Relaxed structures: Mn6O

A uniaxial stress strained Mn6O along [0001]. Positive strain is tensile. The atoms and the rest of the lattice relaxed, so that the only stress is the imposed one.

Mn6O (P-31m), +0.5% uniaxial strain along [0001], relaxed in PBEsol (VASP):
{"group": "P-31m", "cell": {"a": 4.489, "c": 3.943}, "sites": [["Mn", "6k", 0, 0.3636, 0.2572], ["O", "1a", 0, 0, 0]]}

Mn6O (P-31m), +1% uniaxial strain along [0001], relaxed in PBEsol (VASP):
{"group": "P-31m", "cell": {"a": 4.48, "c": 3.962}, "sites": [["Mn", "6k", 0, 0.3631, 0.2575], ["O", "1a", 0, 0, 0]]}

Mn6O (P-31m), +1.5% uniaxial strain along [0001], relaxed in PBEsol (VASP):
{"group": "P-31m", "cell": {"a": 4.472, "c": 3.982}, "sites": [["Mn", "6k", 0, 0.3625, 0.2578], ["O", "1a", 0, 0, 0]]}

Mn6O (P-31m), +1.5% uniaxial strain along [0001], other dimensions held, relaxed in PBEsol (VASP):
{"group": "P-31m", "cell": {"a": 4.497, "c": 3.982}, "sites": [["Mn", "6k", 0, 0.363, 0.2575], ["O", "1a", 0, 0, 0]]}
